Relaxed structures: KICl2

Films of KICl2 with (11-20) faces were cut to different thicknesses. Each has the bulk's composition, and bare surfaces. Indices refer to the conventional cell of the ordered crystal (P63/mmc). The in-plane lattice was held at the bulk's, and all atoms relaxed.

KICl2 (P63/mmc), relaxed in PBEsol (GPAW):
{"group": "P6_3/mmc", "cell": {"a": 4.953, "c": 15.294}, "sites": [["Cl", "4f", "1/3", "2/3", 0.0826], ["I", "2c", "1/3", "2/3", 0.25], ["K", "2a", 0, 0, 0]]}

KICl2 (P63/mmc), relaxed in LDA (SIESTA):
{"group": "P6_3/mmc", "cell": {"a": 4.793, "c": 15.052}, "sites": [["Cl", "4f", "1/3", "2/3", 0.0792], ["I", "2c", "1/3", "2/3", 0.25], ["K", "2a", 0, 0, 0]]}

The (11-20) surface of KICl2 (P63/mmc), 5.0 Å film, relaxed in r2SCAN (VASP):
16
Lattice="15.5595 0 0 0 8.6025 0 0 0 15.497" pbc="T T F"
Cl 9.1 1.612 6.309
I 11.67 1.633 6.34
Cl 14.239 1.612 6.309
Cl 1.32 6.99 6.309
I 3.89 6.969 6.34
Cl 6.459 6.99 6.309
K 0 4.301 6.927
K 7.78 4.301 6.927
K 0 0 8.569
K 7.78 0 8.569
Cl 1.32 2.689 9.188
I 3.89 2.668 9.157
Cl 6.459 2.689 9.188
Cl 9.1 5.914 9.188
I 11.67 5.935 9.157
Cl 14.239 5.914 9.188

The (11-20) surface of KICl2 (P63/mmc), 5.0 Å film, relaxed in PBEsol (GPAW):
16
Lattice="15.2902 0 0 0 8.5808 0 0 0 15.497" pbc="T T F"
Cl 8.906 1.688 6.218
Cl 14.029 1.688 6.218
Cl 1.261 6.893 6.218
Cl 6.384 6.893 6.218
I 11.468 1.708 6.257
I 3.823 6.873 6.257
K 0 4.29 7.087
K 7.645 4.29 7.087
K 0 0 8.41
K 7.645 0 8.41
I 3.823 2.582 9.24
I 11.468 5.998 9.24
Cl 1.261 2.602 9.279
Cl 6.384 2.602 9.279
Cl 8.906 5.979 9.279
Cl 14.029 5.979 9.279

The (11-20) surface of KICl2 (P63/mmc), 5.0 Å film, relaxed in LDA (SIESTA):
16
Lattice="15.0748 0 0 0 8.2919 0 0 0 15.497" pbc="T T F"
Cl 8.732 1.446 6.422
Cl 13.88 1.446 6.422
Cl 1.195 6.846 6.422
Cl 6.343 6.846 6.422
I 11.306 1.48 6.486
I 3.769 6.812 6.486
K 0 4.146 6.786
K 7.537 4.146 6.786
K 0 0 8.711
K 7.537 0 8.711
I 3.769 2.666 9.011
I 11.306 5.626 9.011
Cl 1.195 2.7 9.075
Cl 6.343 2.7 9.075
Cl 8.732 5.592 9.075
Cl 13.88 5.592 9.075

The (11-20) surface of KICl2 (P63/mmc), 7.5 Å film, relaxed in r2SCAN (VASP):
24
Lattice="15.5595 0 0 0 8.6025 0 0 0 17.9939" pbc="T T F"
Cl 9.098 1.54 6.556
Cl 14.241 1.54 6.556
I 11.67 1.566 6.571
K 0 4.301 6.581
K 7.78 4.301 6.581
I 3.89 7.036 6.571
Cl 1.318 7.062 6.556
Cl 6.461 7.062 6.556
K 0 0 8.997
K 7.78 0 8.997
Cl 1.326 2.88 8.997
I 3.89 2.887 8.997
Cl 6.454 2.88 8.997
Cl 9.106 5.723 8.997
I 11.67 5.716 8.997
Cl 14.234 5.723 8.997
Cl 9.098 1.54 11.438
Cl 14.241 1.54 11.438
I 11.67 1.566 11.423
K 0 4.301 11.412
K 7.78 4.301 11.412
I 3.89 7.036 11.423
Cl 1.318 7.062 11.438
Cl 6.461 7.062 11.438

The (11-20) surface of KICl2 (P63/mmc), 7.5 Å film, relaxed in PBEsol (GPAW):
24
Lattice="15.2902 0 0 0 8.5808 0 0 0 17.9939" pbc="T T F"
Cl 8.903 1.537 6.519
Cl 14.032 1.537 6.519
I 11.468 1.57 6.533
Cl 1.258 7.043 6.519
I 3.823 7.011 6.533
Cl 6.387 7.043 6.519
K 0 4.29 6.595
K 7.645 4.29 6.595
K 0 0 8.997
K 7.645 0 8.997
Cl 1.268 2.866 8.997
I 3.823 2.878 8.997
Cl 6.377 2.866 8.997
Cl 8.913 5.715 8.997
I 11.468 5.702 8.997
Cl 14.022 5.715 8.997
K 0 4.29 11.399
K 7.645 4.29 11.399
Cl 8.903 1.537 11.475
Cl 14.032 1.537 11.475
I 11.468 1.57 11.461
Cl 1.258 7.043 11.475
I 3.823 7.011 11.461
Cl 6.387 7.043 11.475

The (11-20) surface of KICl2 (P63/mmc), 7.5 Å film, relaxed in LDA (SIESTA):
24
Lattice="15.0748 0 0 0 8.2919 0 0 0 17.9939" pbc="T T F"
Cl 8.733 1.444 6.643
Cl 13.879 1.444 6.643
K 0 4.146 6.627
K 7.537 4.146 6.627
Cl 1.195 6.848 6.643
Cl 6.342 6.848 6.643
I 11.306 1.489 6.72
I 3.769 6.803 6.72
K 0 0 8.997
K 7.537 0 8.997
Cl 1.201 2.799 8.997
I 3.769 2.82 8.997
Cl 6.337 2.799 8.997
Cl 8.738 5.493 8.997
I 11.306 5.472 8.997
Cl 13.874 5.493 8.997
I 11.306 1.489 11.274
I 3.769 6.803 11.274
Cl 8.733 1.444 11.351
Cl 13.879 1.444 11.351
K 0 4.146 11.366
K 7.537 4.146 11.366
Cl 1.195 6.848 11.351
Cl 6.342 6.848 11.351

The (11-20) surface of KICl2 (P63/mmc), 10.0 Å film, relaxed in r2SCAN (VASP):
32
Lattice="15.5595 0 0 0 8.6025 0 0 0 20.4909" pbc="T T F"
Cl 9.099 1.563 6.447
Cl 14.24 1.563 6.447
Cl 1.319 7.04 6.447
Cl 6.461 7.04 6.447
I 11.67 1.589 6.473
I 3.89 7.013 6.473
K 0 4.301 6.736
K 7.78 4.301 6.736
K 0 0 8.816
K 7.78 0 8.816
Cl 1.322 2.868 9.147
I 3.89 2.872 9.135
Cl 6.458 2.868 9.147
Cl 9.102 5.735 9.147
I 11.67 5.73 9.135
Cl 14.237 5.735 9.147
Cl 9.102 1.434 11.344
Cl 14.237 1.434 11.344
Cl 1.322 7.169 11.344
Cl 6.458 7.169 11.344
I 11.67 1.429 11.356
I 3.89 7.173 11.356
K 0 4.301 11.675
K 7.78 4.301 11.675
K 0 0 13.754
K 7.78 0 13.754
Cl 1.319 2.738 14.044
I 3.89 2.712 14.017
Cl 6.461 2.738 14.044
Cl 9.099 5.864 14.044
I 11.67 5.891 14.017
Cl 14.24 5.864 14.044

The (11-20) surface of KICl2 (P63/mmc), 10.0 Å film, relaxed in PBEsol (GPAW):
32
Lattice="15.2902 0 0 0 8.5808 0 0 0 20.4909" pbc="T T F"
Cl 8.904 1.571 6.405
I 11.468 1.603 6.434
Cl 14.031 1.571 6.405
Cl 1.259 7.01 6.405
I 3.823 6.978 6.434
Cl 6.386 7.01 6.405
K 0 4.29 6.771
K 7.645 4.29 6.771
K 0 0 8.779
K 7.645 0 8.779
Cl 1.263 2.855 9.167
I 3.823 2.862 9.15
Cl 6.382 2.855 9.167
Cl 8.908 5.725 9.167
I 11.468 5.718 9.15
Cl 14.027 5.725 9.167
Cl 8.908 1.435 11.324
I 11.468 1.428 11.341
Cl 14.027 1.435 11.324
Cl 1.263 7.146 11.324
Cl 6.382 7.146 11.324
I 3.823 7.153 11.341
K 0 4.29 11.712
K 7.645 4.29 11.712
K 0 0 13.72
K 7.645 0 13.72
Cl 1.259 2.719 14.086
I 3.823 2.687 14.057
Cl 6.386 2.719 14.086
Cl 8.904 5.861 14.086
I 11.468 5.893 14.057
Cl 14.031 5.861 14.086

The (11-20) surface of KICl2 (P63/mmc), 10.0 Å film, relaxed in LDA (SIESTA):
32
Lattice="15.0748 0 0 0 8.2919 0 0 0 20.4909" pbc="T T F"
Cl 8.733 1.467 6.551
I 11.306 1.513 6.644
Cl 13.879 1.467 6.551
Cl 1.196 6.825 6.551
I 3.769 6.779 6.644
Cl 6.342 6.825 6.551
K 0 4.146 6.867
K 7.537 4.146 6.867
K 0 0 8.853
K 7.537 0 8.853
Cl 1.199 2.767 9.223
I 3.769 2.78 9.229
Cl 6.338 2.767 9.223
Cl 8.737 5.525 9.223
I 11.306 5.512 9.229
Cl 13.876 5.525 9.223
Cl 8.737 1.379 11.267
I 11.306 1.366 11.262
Cl 13.876 1.379 11.267
Cl 1.199 6.913 11.267
I 3.769 6.926 11.262
Cl 6.338 6.913 11.267
K 0 4.146 11.638
K 7.537 4.146 11.638
K 0 0 13.624
K 7.537 0 13.624
I 3.769 2.633 13.847
I 11.306 5.659 13.847
Cl 1.196 2.679 13.94
Cl 6.342 2.679 13.94
Cl 8.733 5.613 13.94
Cl 13.879 5.613 13.94

The (11-20) surface of KICl2 (P63/mmc), 12.5 Å film, relaxed in r2SCAN (VASP):
40
Lattice="15.5595 0 0 0 8.6025 0 0 0 22.9879" pbc="T T F"
Cl 9.098 1.543 6.521
Cl 14.241 1.543 6.521
I 11.67 1.568 6.54
I 3.89 7.034 6.54
Cl 1.319 7.06 6.521
Cl 6.461 7.06 6.521
K 0 4.301 6.619
K 7.78 4.301 6.619
K 0 0 8.937
K 7.78 0 8.937
Cl 1.323 2.869 9.027
I 3.89 2.872 9.03
Cl 6.457 2.869 9.027
Cl 9.103 5.734 9.027
I 11.67 5.73 9.03
Cl 14.236 5.734 9.027
Cl 9.096 1.41 11.494
I 11.67 1.415 11.494
Cl 14.244 1.41 11.494
K 0 4.301 11.494
K 7.78 4.301 11.494
Cl 1.316 7.192 11.494
I 3.89 7.188 11.494
Cl 6.464 7.192 11.494
Cl 1.323 2.869 13.961
I 3.89 2.872 13.958
Cl 6.457 2.869 13.961
Cl 9.103 5.734 13.961
I 11.67 5.73 13.958
Cl 14.236 5.734 13.961
K 0 0 14.051
K 7.78 0 14.051
I 11.67 1.568 16.448
K 0 4.301 16.369
K 7.78 4.301 16.369
I 3.89 7.034 16.448
Cl 9.098 1.543 16.467
Cl 14.241 1.543 16.467
Cl 1.319 7.06 16.467
Cl 6.461 7.06 16.467

The (11-20) surface of KICl2 (P63/mmc), 12.5 Å film, relaxed in PBEsol (GPAW):
40
Lattice="15.2902 0 0 0 8.5808 0 0 0 22.9879" pbc="T T F"
Cl 8.904 1.547 6.485
Cl 14.031 1.547 6.485
I 11.468 1.579 6.505
Cl 1.259 7.034 6.485
I 3.823 7.002 6.505
Cl 6.386 7.034 6.485
K 0 4.29 6.639
K 7.645 4.29 6.639
K 0 0 8.91
K 7.645 0 8.91
Cl 1.265 2.856 9.03
I 3.823 2.862 9.031
Cl 6.38 2.856 9.03
Cl 8.91 5.725 9.03
I 11.468 5.718 9.031
Cl 14.025 5.725 9.03
Cl 8.902 1.396 11.494
I 11.468 1.402 11.494
Cl 14.033 1.396 11.494
K 0 4.29 11.494
K 7.645 4.29 11.494
Cl 1.257 7.185 11.494
I 3.823 7.178 11.494
Cl 6.388 7.185 11.494
Cl 1.265 2.856 13.957
I 3.823 2.862 13.957
Cl 6.38 2.856 13.957
Cl 8.91 5.725 13.957
I 11.468 5.718 13.957
Cl 14.025 5.725 13.957
K 0 0 14.078
K 7.645 0 14.078
K 0 4.29 16.349
K 7.645 4.29 16.349
Cl 8.904 1.547 16.503
Cl 14.031 1.547 16.503
I 11.468 1.579 16.483
Cl 1.259 7.034 16.503
I 3.823 7.002 16.483
Cl 6.386 7.034 16.503

The (11-20) surface of KICl2 (P63/mmc), 12.5 Å film, relaxed in LDA (SIESTA):
40
Lattice="15.0748 0 0 0 8.2919 0 0 0 22.9879" pbc="T T F"
Cl 8.733 1.445 6.725
Cl 13.879 1.445 6.725
Cl 1.196 6.847 6.725
Cl 6.342 6.847 6.725
I 11.306 1.488 6.806
K 0 4.146 6.759
K 7.537 4.146 6.759
I 3.769 6.804 6.806
K 0 0 9.065
K 7.537 0 9.065
Cl 1.201 2.774 9.113
I 3.769 2.785 9.143
Cl 6.337 2.774 9.113
Cl 8.738 5.518 9.113
I 11.306 5.507 9.143
Cl 13.874 5.518 9.113
Cl 8.733 1.366 11.494
I 11.306 1.371 11.494
Cl 13.88 1.366 11.494
K 0 4.146 11.494
K 7.537 4.146 11.494
Cl 1.195 6.926 11.494
I 3.769 6.921 11.494
Cl 6.342 6.926 11.494
I 3.769 2.785 13.845
I 11.306 5.507 13.845
K 0 0 13.922
K 7.537 0 13.922
Cl 1.201 2.774 13.874
Cl 6.337 2.774 13.874
Cl 8.738 5.518 13.874
Cl 13.874 5.518 13.874
I 11.306 1.488 16.182
K 0 4.146 16.229
K 7.537 4.146 16.229
I 3.769 6.804 16.182
Cl 8.733 1.445 16.263
Cl 13.879 1.445 16.263
Cl 1.196 6.847 16.263
Cl 6.342 6.847 16.263
